Relaxed structures: RuAgF6

In RuAgF6, every Ag atom was replaced by Cu or Au. Each began in the structure of RuAgF6, and the atoms and the lattice relaxed within its symmetry.

RuAgF6 (P-31c), spin-polarized, relaxed in r2SCAN:
{"group": "P-31c", "cell": {"a": 5.177, "c": 10.128}, "sites": [["Ag", "2c", "1/3", "2/3", 0.25], ["F", "12i", 0.0166, 0.3025, 0.6082], ["Ru", "2b", 0, 0, 0]]}

RuCuF6 (P-31c), spin-polarized, relaxed in PBEsol:
{"group": "P-31c", "cell": {"a": 4.925, "c": 9.272}, "sites": [["Cu", "2c", "1/3", "2/3", 0.25], ["F", "12i", 0.0125, 0.3209, 0.1199], ["Ru", "2b", 0, 0, 0]]}

RuAuF6 (P-31c), spin-polarized, unstable to distortion according to a learned potential, relaxed in PBEsol:
{"group": "P-31c", "cell": {"a": 5.181, "c": 10.021}, "sites": [["Au", "2c", "1/3", "2/3", 0.25], ["F", "12i", 0.0138, 0.3034, 0.61], ["Ru", "2b", 0, 0, 0]]}

RuCuF6 (P-31c), held on the lattice of RuAgF6, spin-polarized, relaxed in r2SCAN:
{"group": "P-31c", "cell": {"a": 5.177, "c": 10.128}, "sites": [["Cu", "2c", "1/3", "2/3", 0.25], ["F", "12i", 0.0624, 0.323, 0.1124], ["Ru", "2b", 0, 0, 0]]}

RuCuF6 (P-31c), held on the lattice of RuAgF6, spin-polarized, relaxed in PBEsol:
{"group": "P-31c", "cell": {"a": 5.264, "c": 10.023}, "sites": [["Cu", "2c", "1/3", "2/3", 0.25], ["F", "12i", 0.0765, 0.3236, 0.1121], ["Ru", "2b", 0, 0, 0]]}
